Relaxed structures: MgCdZn2O4

One point defect at a time was put into MgCdZn2O4: Mg vacancy; Mg-on-Zn antisite; Cd vacancy. The perfect cell has 32 atoms. Its lattice was held, and the atoms relaxed.

MgCdZn2O4 (P-42m), relaxed in r2SCAN+D3(BJ):
{"group": "P-42m", "cell": {"a": 4.683, "c": 4.627}, "sites": [["Cd", "1d", 0.5, 0.5, 0], ["Mg", "1a", 0, 0, 0], ["O", "4n", 0.2319, 0.2319, 0.7339], ["Zn", "2f", 0, 0.5, 0.5]]}

A neutral Mg vacancy in MgCdZn2O4 (P-42m), 32-atom cell, spin-polarized, relaxed in r2SCAN:
{"group": "I-42m", "cell": {"a": 9.394, "c": 9.29}, "sites": [["Cd", "8i", 0.2329, 0.2329, 0.0024], ["Mg", "2b", 0, 0, 0.5], ["Mg", "4c", 0, 0.5, 0], ["O", "8i", 0.1238, 0.1238, 0.3791], ["O", "8i", 0.124, 0.124, 0.8356], ["O", "16j", 0.1116, 0.3809, 0.1323], ["Zn", "16j", 0.0037, 0.2516, 0.2615]]}

A neutral Mg vacancy in MgCdZn2O4 (P-42m), 32-atom cell, spin-polarized, relaxed in PBEsol:
{"group": "I-42m", "cell": {"a": 9.373, "c": 9.305}, "sites": [["Cd", "8i", 0.2344, 0.2344, 0.002], ["Mg", "2b", 0, 0, 0.5], ["Mg", "4c", 0, 0.5, 0], ["O", "8i", 0.1233, 0.1233, 0.3773], ["O", "8i", 0.125, 0.125, 0.8379], ["O", "16j", 0.1125, 0.3807, 0.1327], ["Zn", "16j", 0.0031, 0.2508, 0.2595]]}

A neutral Mg vacancy in MgCdZn2O4 (P-42m), 32-atom cell, spin-polarized, relaxed in r2SCAN+D3(BJ):
{"group": "I-42m", "cell": {"a": 9.365, "c": 9.254}, "sites": [["Cd", "8i", 0.2308, 0.2308, 0.0022], ["Mg", "2b", 0, 0, 0.5], ["Mg", "4c", 0, 0.5, 0], ["O", "8i", 0.1216, 0.1216, 0.8355], ["O", "8i", 0.1248, 0.1248, 0.3806], ["O", "16j", 0.1115, 0.3806, 0.1324], ["Zn", "16j", 0.0039, 0.2513, 0.2624]]}

A neutral Mg-on-Zn antisite in MgCdZn2O4 (P-42m), 32-atom cell, relaxed in r2SCAN:
{"group": "I222", "cell": {"a": 9.29, "b": 9.394, "c": 9.394}, "sites": [["Cd", "8k", 0.2489, 0.2503, 0.5008], ["Mg", "2d", 0, 0.5, 0], ["Mg", "8k", 0.2492, 0.001, 0.7502], ["O", "8k", 0.1166, 0.1168, 0.8665], ["O", "8k", 0.1167, 0.1161, 0.3658], ["O", "8k", 0.1168, 0.3846, 0.6347], ["O", "8k", 0.1174, 0.3849, 0.1328], ["Zn", "2a", 0, 0, 0], ["Zn", "2b", 0, 0.5, 0.5], ["Zn", "2c", 0, 0, 0.5], ["Zn", "8k", 0.0012, 0.2508, 0.2492]]}

A neutral Mg-on-Zn antisite in MgCdZn2O4 (P-42m), 32-atom cell, relaxed in PBEsol:
{"group": "I222", "cell": {"a": 9.305, "b": 9.373, "c": 9.373}, "sites": [["Cd", "8k", 0.2491, 0.2501, 0.9993], ["Mg", "2c", 0, 0, 0.5], ["Mg", "8k", 0.2489, 0.499, 0.7493], ["O", "8k", 0.1161, 0.3825, 0.6329], ["O", "8k", 0.1165, 0.3836, 0.1339], ["O", "8k", 0.1167, 0.1159, 0.866], ["O", "8k", 0.1175, 0.1156, 0.3668], ["Zn", "2a", 0, 0, 0], ["Zn", "2b", 0, 0.5, 0.5], ["Zn", "2d", 0, 0.5, 0], ["Zn", "8k", 0.0012, 0.2491, 0.2505]]}

A neutral Mg-on-Zn antisite in MgCdZn2O4 (P-42m), 32-atom cell, relaxed in r2SCAN+D3(BJ):
{"group": "I222", "cell": {"a": 9.254, "b": 9.365, "c": 9.365}, "sites": [["Cd", "8k", 0.2489, 0.2497, 0.9992], ["Mg", "2c", 0, 0, 0.5], ["Mg", "8k", 0.2492, 0.499, 0.7498], ["O", "8k", 0.1166, 0.3832, 0.6336], ["O", "8k", 0.1167, 0.384, 0.1344], ["O", "8k", 0.1167, 0.1153, 0.8652], ["O", "8k", 0.1174, 0.115, 0.3672], ["Zn", "2a", 0, 0, 0], ["Zn", "2b", 0, 0.5, 0.5], ["Zn", "2d", 0, 0.5, 0], ["Zn", "8k", 0.0012, 0.2491, 0.2509]]}

A neutral Cd vacancy in MgCdZn2O4 (P-42m), 32-atom cell, spin-polarized, relaxed in r2SCAN:
{"group": "I-42m", "cell": {"a": 9.394, "c": 9.29}, "sites": [["Cd", "2b", 0, 0, 0.5], ["Cd", "4c", 0, 0.5, 0], ["Mg", "8i", 0.2456, 0.2456, 0.0029], ["O", "8i", 0.135, 0.135, 0.8608], ["O", "8i", 0.1364, 0.1364, 0.3703], ["O", "16j", 0.1329, 0.3664, 0.635], ["Zn", "16j", 0.001, 0.2462, 0.2485]]}

A neutral Cd vacancy in MgCdZn2O4 (P-42m), 32-atom cell, spin-polarized, relaxed in PBEsol:
{"group": "I-42m", "cell": {"a": 9.373, "c": 9.305}, "sites": [["Cd", "2b", 0, 0, 0.5], ["Cd", "4c", 0, 0.5, 0], ["Mg", "8i", 0.2451, 0.2451, 0.0023], ["O", "8i", 0.135, 0.135, 0.8597], ["O", "8i", 0.1358, 0.1358, 0.3699], ["O", "16j", 0.1326, 0.3672, 0.135], ["Zn", "16j", 0.0002, 0.246, 0.2486]]}

A neutral Cd vacancy in MgCdZn2O4 (P-42m), 32-atom cell, spin-polarized, relaxed in r2SCAN+D3(BJ):
{"group": "I-42m", "cell": {"a": 9.365, "c": 9.254}, "sites": [["Cd", "2b", 0, 0, 0.5], ["Cd", "4c", 0, 0.5, 0], ["Mg", "8i", 0.2453, 0.2453, 0.0031], ["O", "8i", 0.1339, 0.1339, 0.862], ["O", "8i", 0.1367, 0.1367, 0.3706], ["O", "16j", 0.1328, 0.3661, 0.6353], ["Zn", "16j", 0.0011, 0.2458, 0.2483]]}
